Trigonal GeGa2Se2Te2 from first principles

GeGa2Se2Te2 was built from GeBi2Se2Te2 (R-3m; itself made from GeSb2Te4 by substitution) by replacing Bi by Ga.

Method
Structure relaxed by rVV10 in our DFT code.

Computing times, on virtual CPUs of a shared Intel Xeon (Granite Rapids) server
Method | k-points | One run
rVV10 (our DFT code) | 10×10×10 | 3.5 min on 1 CPU
One run is the wall time to compute the 7-atom cell from scratch, at fixed geometry with those k-points, plus any analysis of its bands, orbitals and charges, which differs between methods.

A machine-learned potential finds that this structure, once disturbed, distorts and gains at least 81 meV per atom. The density of states is a broadened average over interpolated bands, and can be 20% or more from the value at the Fermi level itself. The geometry comes from the rVV10 functional, which tends to make lattice constants too large, by up to about 3%.

Properties
Property | rVV10
Formation energy (eV/atom) | −0.093
Volume per atom (Å³) | 25.75
Density of states at E_F (states/eV per atom) | 0.50

It has no band gap in rVV10, and the states at the Fermi level are mainly Te p and Se p. Local-orbital LDA in the program SIESTA disagrees on the volume per atom, giving 23.02 Å³.

Structure
The crystal is trigonal (R-3m). Its primitive cell in POSCAR format:
GeGa2Se2Te2
1.0
3.9407 0 0
-1.9703 -3.4127 0
0 2.2751 -13.4009
Ge Se Te Ga
1 2 2 2
Direct
0 0 0
0.7041 0.4082 0.1123
0.2959 0.5918 0.8877
0.5629 0.1258 0.6887
0.4371 0.8742 0.3113
0.8581 0.7162 0.5743
0.1419 0.2838 0.4257